Relaxed structures: CrNi3

A uniaxial stress strained CrNi3 along [001]. Positive strain is tensile. The atoms and the rest of the lattice relaxed, so that the only stress is the imposed one.

CrNi3 (Pm-3m), spin-polarized, relaxed in AM05 (VASP):
{"group": "Pm-3m", "cell": {"a": 3.49}, "sites": [["Cr", "1a", 0, 0, 0], ["Ni", "3c", 0, 0.5, 0.5]]}

CrNi3 (Pm-3m), spin-polarized, relaxed in MS-PBEl (VASP):
{"group": "Pm-3m", "cell": {"a": 3.521}, "sites": [["Cr", "1a", 0, 0, 0], ["Ni", "3c", 0, 0.5, 0.5]]}

CrNi3 (Pm-3m), -2% uniaxial strain along [001], spin-polarized, relaxed in r2SCAN (our DFT code):
{"group": "P4/mmm", "cell": {"a": 3.556, "c": 3.457}, "sites": [["Cr", "1a", 0, 0, 0], ["Ni", "1c", 0.5, 0.5, 0], ["Ni", "2e", 0, 0.5, 0.5]]}

CrNi3 (Pm-3m), -2% uniaxial strain along [001], spin-polarized, relaxed in PBEsol (our DFT code):
{"group": "P4/mmm", "cell": {"a": 3.522, "c": 3.426}, "sites": [["Cr", "1a", 0, 0, 0], ["Ni", "1c", 0.5, 0.5, 0], ["Ni", "2e", 0, 0.5, 0.5]]}

CrNi3 (Pm-3m), -2% uniaxial strain along [001], spin-polarized, relaxed in AM05 (VASP):
{"group": "P4/mmm", "cell": {"a": 3.515, "c": 3.42}, "sites": [["Cr", "1a", 0, 0, 0], ["Ni", "1c", 0.5, 0.5, 0], ["Ni", "2e", 0, 0.5, 0.5]]}

CrNi3 (Pm-3m), -2% uniaxial strain along [001], spin-polarized, relaxed in MS-PBEl (VASP):
{"group": "P4/mmm", "cell": {"a": 3.548, "c": 3.451}, "sites": [["Cr", "1a", 0, 0, 0], ["Ni", "1c", 0.5, 0.5, 0], ["Ni", "2e", 0, 0.5, 0.5]]}

CrNi3 (Pm-3m), -1% uniaxial strain along [001], spin-polarized, relaxed in r2SCAN (our DFT code):
{"group": "P4/mmm", "cell": {"a": 3.542, "c": 3.493}, "sites": [["Cr", "1a", 0, 0, 0], ["Ni", "1c", 0.5, 0.5, 0], ["Ni", "2e", 0, 0.5, 0.5]]}

CrNi3 (Pm-3m), -1% uniaxial strain along [001], spin-polarized, relaxed in PBEsol (our DFT code):
{"group": "P4/mmm", "cell": {"a": 3.508, "c": 3.461}, "sites": [["Cr", "1a", 0, 0, 0], ["Ni", "1c", 0.5, 0.5, 0], ["Ni", "2e", 0, 0.5, 0.5]]}

CrNi3 (Pm-3m), -1% uniaxial strain along [001], spin-polarized, relaxed in AM05 (VASP):
{"group": "P4/mmm", "cell": {"a": 3.502, "c": 3.455}, "sites": [["Cr", "1a", 0, 0, 0], ["Ni", "1c", 0.5, 0.5, 0], ["Ni", "2e", 0, 0.5, 0.5]]}

CrNi3 (Pm-3m), -1% uniaxial strain along [001], spin-polarized, relaxed in MS-PBEl (VASP):
{"group": "P4/mmm", "cell": {"a": 3.534, "c": 3.486}, "sites": [["Cr", "1a", 0, 0, 0], ["Ni", "1c", 0.5, 0.5, 0], ["Ni", "2e", 0, 0.5, 0.5]]}

CrNi3 (Pm-3m), +1% uniaxial strain along [001], spin-polarized, relaxed in r2SCAN (our DFT code):
{"group": "P4/mmm", "cell": {"a": 3.515, "c": 3.563}, "sites": [["Cr", "1a", 0, 0, 0], ["Ni", "1c", 0.5, 0.5, 0], ["Ni", "2e", 0, 0.5, 0.5]]}

CrNi3 (Pm-3m), +1% uniaxial strain along [001], spin-polarized, relaxed in PBEsol (our DFT code):
{"group": "P4/mmm", "cell": {"a": 3.484, "c": 3.531}, "sites": [["Cr", "1a", 0, 0, 0], ["Ni", "1c", 0.5, 0.5, 0], ["Ni", "2e", 0, 0.5, 0.5]]}

CrNi3 (Pm-3m), +1% uniaxial strain along [001], spin-polarized, relaxed in AM05 (VASP):
{"group": "P4/mmm", "cell": {"a": 3.478, "c": 3.525}, "sites": [["Cr", "1a", 0, 0, 0], ["Ni", "1c", 0.5, 0.5, 0], ["Ni", "2e", 0, 0.5, 0.5]]}

CrNi3 (Pm-3m), +1% uniaxial strain along [001], spin-polarized, relaxed in MS-PBEl (VASP):
{"group": "P4/mmm", "cell": {"a": 3.509, "c": 3.556}, "sites": [["Cr", "1a", 0, 0, 0], ["Ni", "1c", 0.5, 0.5, 0], ["Ni", "2e", 0, 0.5, 0.5]]}

CrNi3 (Pm-3m), +2% uniaxial strain along [001], spin-polarized, relaxed in r2SCAN (our DFT code):
{"group": "P4/mmm", "cell": {"a": 3.503, "c": 3.598}, "sites": [["Cr", "1a", 0, 0, 0], ["Ni", "1c", 0.5, 0.5, 0], ["Ni", "2e", 0, 0.5, 0.5]]}

CrNi3 (Pm-3m), +2% uniaxial strain along [001], spin-polarized, relaxed in PBEsol (our DFT code):
{"group": "P4/mmm", "cell": {"a": 3.473, "c": 3.566}, "sites": [["Cr", "1a", 0, 0, 0], ["Ni", "1c", 0.5, 0.5, 0], ["Ni", "2e", 0, 0.5, 0.5]]}

CrNi3 (Pm-3m), +2% uniaxial strain along [001], spin-polarized, relaxed in AM05 (VASP):
{"group": "P4/mmm", "cell": {"a": 3.467, "c": 3.56}, "sites": [["Cr", "1a", 0, 0, 0], ["Ni", "1c", 0.5, 0.5, 0], ["Ni", "2e", 0, 0.5, 0.5]]}

CrNi3 (Pm-3m), +2% uniaxial strain along [001], spin-polarized, relaxed in MS-PBEl (VASP):
{"group": "P4/mmm", "cell": {"a": 3.501, "c": 3.592}, "sites": [["Cr", "1a", 0, 0, 0], ["Ni", "1c", 0.5, 0.5, 0], ["Ni", "2e", 0, 0.5, 0.5]]}

CrNi3 (Pm-3m), +2% uniaxial strain along [001], spin-polarized, relaxed in HSE06 (our DFT code) (doubtful):
{"group": "P4/mmm", "cell": {"a": 3.559, "c": 3.656}, "sites": [["Cr", "1a", 0, 0, 0], ["Ni", "1c", 0.5, 0.5, 0], ["Ni", "2e", 0, 0.5, 0.5]]}

CrNi3 (Pm-3m), +2% uniaxial strain along [001], other dimensions held, spin-polarized, relaxed in r2SCAN (our DFT code):
{"group": "P4/mmm", "cell": {"a": 3.528, "c": 3.598}, "sites": [["Cr", "1a", 0, 0, 0], ["Ni", "1c", 0.5, 0.5, 0], ["Ni", "2e", 0, 0.5, 0.5]]}

CrNi3 (Pm-3m), +2% uniaxial strain along [001], other dimensions held, spin-polarized, relaxed in PBEsol (our DFT code):
{"group": "P4/mmm", "cell": {"a": 3.496, "c": 3.566}, "sites": [["Cr", "1a", 0, 0, 0], ["Ni", "1c", 0.5, 0.5, 0], ["Ni", "2e", 0, 0.5, 0.5]]}

CrNi3 (Pm-3m), +2% uniaxial strain along [001], other dimensions held, spin-polarized, relaxed in AM05 (VASP):
{"group": "P4/mmm", "cell": {"a": 3.49, "c": 3.56}, "sites": [["Cr", "1a", 0, 0, 0], ["Ni", "1c", 0.5, 0.5, 0], ["Ni", "2e", 0, 0.5, 0.5]]}

CrNi3 (Pm-3m), +2% uniaxial strain along [001], other dimensions held, spin-polarized, relaxed in MS-PBEl (VASP):
{"group": "P4/mmm", "cell": {"a": 3.521, "c": 3.592}, "sites": [["Cr", "1a", 0, 0, 0], ["Ni", "1c", 0.5, 0.5, 0], ["Ni", "2e", 0, 0.5, 0.5]]}

CrNi3 (Pm-3m), +2% uniaxial strain along [001], other dimensions held, spin-polarized, relaxed in HSE06 (our DFT code) (doubtful):
{"group": "P4/mmm", "cell": {"a": 3.584, "c": 3.656}, "sites": [["Cr", "1a", 0, 0, 0], ["Ni", "1c", 0.5, 0.5, 0], ["Ni", "2e", 0, 0.5, 0.5]]}
